Relaxed structures: SrNiSO6

Biaxial strain was applied to SrNiSO6 in the (0001) plane. Positive strain is tensile. Indices refer to the conventional cell of the ordered crystal (P312). The atoms and the rest of the lattice relaxed, so that the only stress is the imposed one.

SrNiSO6 (P312), relaxed in HSE06 (VASP):
{"group": "P312", "cell": {"a": 4.677, "c": 5.376}, "sites": [["Ni", "1d", "1/3", "2/3", 0.5], ["O", "6l", 0.3958, 0.0321, 0.677], ["S", "1f", "2/3", "1/3", 0.5], ["Sr", "1a", 0, 0, 0]]}

SrNiSO6 (P312), -0.5% biaxial strain in the (0001) plane, relaxed in HSE06 (VASP):
{"group": "P312", "cell": {"a": 4.654, "c": 5.396}, "sites": [["Ni", "1d", "1/3", "2/3", 0.5], ["O", "6l", 0.3946, 0.0317, 0.6766], ["S", "1f", "2/3", "1/3", 0.5], ["Sr", "1a", 0, 0, 0]]}

SrNiSO6 (P312), -0.5% biaxial strain in the (0001) plane, relaxed in PBEsol (VASP):
{"group": "P312", "cell": {"a": 4.687, "c": 5.363}, "sites": [["Ni", "1d", "1/3", "2/3", 0.5], ["O", "6l", 0.3944, 0.0316, 0.6803], ["S", "1f", "2/3", "1/3", 0.5], ["Sr", "1a", 0, 0, 0]]}

SrNiSO6 (P312), -0.5% biaxial strain in the (0001) plane, relaxed in r2SCAN (VASP):
{"group": "P312", "cell": {"a": 4.683, "c": 5.4}, "sites": [["Ni", "1d", "1/3", "2/3", 0.5], ["O", "6l", 0.3943, 0.0318, 0.6786], ["S", "1f", "2/3", "1/3", 0.5], ["Sr", "1a", 0, 0, 0]]}

SrNiSO6 (P312), +0.5% biaxial strain in the (0001) plane, relaxed in HSE06 (VASP):
{"group": "P312", "cell": {"a": 4.7, "c": 5.357}, "sites": [["Ni", "1d", "1/3", "2/3", 0.5], ["O", "6l", 0.3969, 0.0325, 0.6775], ["S", "1f", "2/3", "1/3", 0.5], ["Sr", "1a", 0, 0, 0]]}

SrNiSO6 (P312), +0.5% biaxial strain in the (0001) plane, relaxed in PBEsol (VASP):
{"group": "P312", "cell": {"a": 4.734, "c": 5.321}, "sites": [["Ni", "1d", "1/3", "2/3", 0.5], ["O", "6l", 0.3967, 0.0325, 0.6813], ["S", "1f", "2/3", "1/3", 0.5], ["Sr", "1a", 0, 0, 0]]}

SrNiSO6 (P312), +0.5% biaxial strain in the (0001) plane, relaxed in r2SCAN (VASP):
{"group": "P312", "cell": {"a": 4.73, "c": 5.359}, "sites": [["Ni", "1d", "1/3", "2/3", 0.5], ["O", "6l", 0.3966, 0.0327, 0.6796], ["S", "1f", "2/3", "1/3", 0.5], ["Sr", "1a", 0, 0, 0]]}

SrNiSO6 (P312), +1% biaxial strain in the (0001) plane, relaxed in HSE06 (VASP):
{"group": "P312", "cell": {"a": 4.724, "c": 5.338}, "sites": [["Ni", "1d", "1/3", "2/3", 0.5], ["O", "6l", 0.3981, 0.033, 0.6779], ["S", "1f", "2/3", "1/3", 0.5], ["Sr", "1a", 0, 0, 0]]}

SrNiSO6 (P312), +1% biaxial strain in the (0001) plane, relaxed in PBEsol (VASP):
{"group": "P312", "cell": {"a": 4.757, "c": 5.3}, "sites": [["Ni", "1d", "1/3", "2/3", 0.5], ["O", "6l", 0.3979, 0.033, 0.6819], ["S", "1f", "2/3", "1/3", 0.5], ["Sr", "1a", 0, 0, 0]]}

SrNiSO6 (P312), +1% biaxial strain in the (0001) plane, relaxed in r2SCAN (VASP):
{"group": "P312", "cell": {"a": 4.754, "c": 5.338}, "sites": [["Ni", "1d", "1/3", "2/3", 0.5], ["O", "6l", 0.3977, 0.0332, 0.6801], ["S", "1f", "2/3", "1/3", 0.5], ["Sr", "1a", 0, 0, 0]]}

SrNiSO6 (P312), +1% biaxial strain in the (0001) plane, other dimensions held, relaxed in HSE06 (VASP):
{"group": "P312", "cell": {"a": 4.724, "c": 5.377}, "sites": [["Ni", "1d", "1/3", "2/3", 0.5], ["O", "6l", 0.3977, 0.0329, 0.6768], ["S", "1f", "2/3", "1/3", 0.5], ["Sr", "1a", 0, 0, 0]]}

SrNiSO6 (P312), +1% biaxial strain in the (0001) plane, other dimensions held, relaxed in PBEsol (VASP):
{"group": "P312", "cell": {"a": 4.757, "c": 5.342}, "sites": [["Ni", "1d", "1/3", "2/3", 0.5], ["O", "6l", 0.3975, 0.033, 0.6807], ["S", "1f", "2/3", "1/3", 0.5], ["Sr", "1a", 0, 0, 0]]}

SrNiSO6 (P312), +1% biaxial strain in the (0001) plane, other dimensions held, relaxed in r2SCAN (VASP):
{"group": "P312", "cell": {"a": 4.754, "c": 5.38}, "sites": [["Ni", "1d", "1/3", "2/3", 0.5], ["O", "6l", 0.3973, 0.0332, 0.6789], ["S", "1f", "2/3", "1/3", 0.5], ["Sr", "1a", 0, 0, 0]]}
